Tetragonal LiAg4F5 from first principles

This crystal was derived from LiTl4F5 (I4/m) by replacing Tl by Ag.

Our DFT code relaxed the cell in r2SCAN, with our DFT code's soft PAW datasets, plane waves to 500 eV, Gaussian smearing of 0.02 eV. That geometry also served for the hybrid HSE06 (our DFT code). A copy was also relaxed with PBEsol (our DFT code) and the machine-learned potential SevenNet-0+D3(BJ).

Computing times, on virtual CPUs of a shared Intel Xeon server
Method | k-points | One run
r2SCAN (our DFT code) | 7×7×7 | 3.3 min on 1 CPU
PBEsol (our DFT code) | 7×7×7 | 1.8 min on 1 CPU
SCAN+rVV10 (VASP) | 7×7×7 | not given
HSE06 (our DFT code) | 4×4×4 | 2 min on 2 CPUs
SevenNet-0+D3(BJ) | n/a | under 1 s on 1 CPU
One run is the wall time to compute the 10-atom cell from scratch, at fixed geometry with those k-points, plus any analysis of its bands, orbitals and charges, which differs between methods.

An atom moved by 0.8 Å as the cell relaxed, so its bonds may not be those that it was built with. The cell's proportions changed by 49% as it relaxed.

The crystal is tetragonal (I4/m). Its primitive cell in extended XYZ format, in Å:
10
Lattice="-3.7115 3.7115 2.2986 3.7115 -3.7115 2.2986 3.7115 3.7115 -2.2986" pbc="T T T"
Li 0 0 0
F 0 0 2.299
F 1.699 1.018 0
F 2.012 2.694 2.299
F 1.018 5.724 0
F 2.694 -2.012 2.299
Ag 4.062 1.339 0
Ag -0.351 2.372 2.299
Ag 1.339 3.361 0
Ag 2.372 0.351 2.299

Li has 6 F at 1.98 to 2.30 Å; Ag has 5 F at 2.37 to 2.49 Å.

Property | r2SCAN | HSE06 | PBEsol | SevenNet-0+D3(BJ)
Band gap (eV) | 0.60 | 1.61 | 0.26 | n/a
Formation energy (eV/atom) | −1.541 | n/a | −1.286 | −1.331
Volume per atom (Å³) | 12.67 | n/a | 12.39 | 13.06
Harmonic-mean electron mass (m_e) | 0.662 | n/a | n/a | n/a
Highest TO phonon at Γ (cm⁻¹) | 374 | n/a | 365 | 339

In r2SCAN the gap is indirect; the valence edge is mainly Ag d and F p; the conduction edge is mainly Ag s and Ag d.

At 0 K, r2SCAN finds it unstable, with imaginary vibration at the zone centre (down to 130i cm⁻¹).